Relaxed structures: Pt2SSe2Te

In a sheet of Pt2SSe2Te, one Pt atom in 8 (next to 3 Se and 3 Te) was replaced by Ga or In. All runs used one cell of 24 atoms, in which the atoms and the in-plane lattice relaxed.

A sheet of Pt2SSe2Te, relaxed in PBE+D3(BJ) (GPAW):
24
Lattice="7.5405 0 0 -3.7703 6.5303 0 0 0 20.5207" pbc="T T F"
S 0 0 6.407
S 3.77 0 6.407
S -1.885 3.265 6.407
S 1.885 3.265 6.407
Pt 1.885 1.088 7.57
Pt 5.655 1.088 7.57
Pt 0 4.354 7.57
Pt 3.77 4.354 7.57
Se 0 2.177 8.817
Se 3.77 2.177 8.817
Se -1.885 5.442 8.817
Se 1.885 5.442 8.817
Te 0 0 11.324
Te 3.77 0 11.324
Te -1.885 3.265 11.324
Te 1.885 3.265 11.324
Pt 1.885 1.088 12.765
Pt 5.655 1.088 12.765
Pt 0 4.354 12.765
Pt 3.77 4.354 12.765
Se 0 2.177 14.121
Se 3.77 2.177 14.121
Se -1.885 5.442 14.121
Se 1.885 5.442 14.121

Ga substituting for Pt (next to 3 Se and 3 Te) in a sheet of Pt2SSe2Te, 1 in 8, relaxed in PBE+D3(BJ) (GPAW):
24
Lattice="7.5033 0 0 -3.7516 6.498 0 0 0 20.5207" pbc="T T F"
S -1.876 3.249 6.366
S 1.876 3.259 6.412
S 0.009 6.493 6.412
S 3.743 6.493 6.412
Pt 1.876 1.083 7.568
Pt 5.627 1.088 7.564
Pt -0.005 4.329 7.564
Pt 3.756 4.329 7.564
Se -0.003 2.168 8.817
Se 3.755 2.168 8.817
Se -1.876 5.411 8.817
Se 1.876 5.415 8.869
Te 0.016 0.009 11.242
Te 3.736 0.009 11.242
Te 1.876 3.231 11.242
Te -1.876 3.249 11.257
Pt 5.627 1.084 12.707
Pt -0.001 4.332 12.707
Pt 3.752 4.332 12.707
Ga 1.876 1.083 13.148
Se 1.876 5.415 14.058
Se -0.099 2.223 14.171
Se 3.851 2.223 14.171
Se -1.876 5.301 14.171

In substituting for Pt (next to 3 Se and 3 Te) in a sheet of Pt2SSe2Te, 1 in 8, relaxed in PBE+D3(BJ) (GPAW):
24
Lattice="7.5551 0 0 -3.7775 6.5429 0 0 0 20.5207" pbc="T T F"
S -1.889 3.271 6.375
S 1.889 3.282 6.43
S 0.009 6.538 6.43
S 3.768 6.538 6.43
Pt 1.889 1.09 7.574
Pt 5.666 1.098 7.564
Pt -0.007 4.358 7.564
Pt 3.784 4.358 7.564
Se -0.005 2.184 8.806
Se 3.783 2.184 8.806
Se -1.889 5.446 8.806
Se 1.889 5.452 8.856
Te -1.889 3.271 11.245
Te 1.889 3.293 11.201
Te 0.018 6.532 11.201
Te 3.759 6.532 11.201
Pt 5.666 1.095 12.684
Pt -0.004 4.36 12.684
Pt 3.781 4.36 12.684
In 1.889 1.09 13.246
Se 1.889 5.452 14.019
Se -0.212 2.303 14.213
Se 3.99 2.303 14.213
Se -1.889 5.207 14.213
